Relaxed structures: InGaO3

In InGaO3, every Ga atom was replaced by Al or Sc. Each began in the structure of InGaO3, and the atoms and the lattice relaxed within its symmetry.

InAlO3 (C2/m), unstable to distortion according to a learned potential, relaxed in PBE (VASP):
{"group": "C2/m", "cell": {"a": 11.313, "b": 3.092, "c": 6.662, "beta": 104.66}, "sites": [["Al", "4i", 0.1619, 0.5, 0.349], ["In", "4i", 0.1233, 0, 0.8293], ["O", "4i", 0.0023, 0.5, 0.2215], ["O", "4i", 0.1642, 0, 0.5242], ["O", "4i", 0.2075, 0, 0.1591]]}

InScO3 (C2/m), relaxed in PBE (VASP):
{"group": "C2/m", "cell": {"a": 12.101, "b": 3.253, "c": 6.902, "beta": 105.97}, "sites": [["In", "4i", 0.1356, 0, 0.8245], ["O", "4i", 0.0223, 0.5, 0.7871], ["O", "4i", 0.1607, 0, 0.5247], ["O", "4i", 0.2063, 0, 0.1487], ["Sc", "4i", 0.1487, 0.5, 0.3331]]}

InAlO3 (C2/m), held on the lattice of InGaO3, relaxed in PBE (VASP):
{"group": "C2/m", "cell": {"a": 11.366, "b": 3.197, "c": 6.872, "beta": 104.84}, "sites": [["Al", "4i", 0.1598, 0.5, 0.3566], ["In", "4i", 0.1263, 0, 0.8305], ["O", "4i", 0.0004, 0.5, 0.772], ["O", "4i", 0.166, 0, 0.5233], ["O", "4i", 0.2091, 0, 0.1572]]}
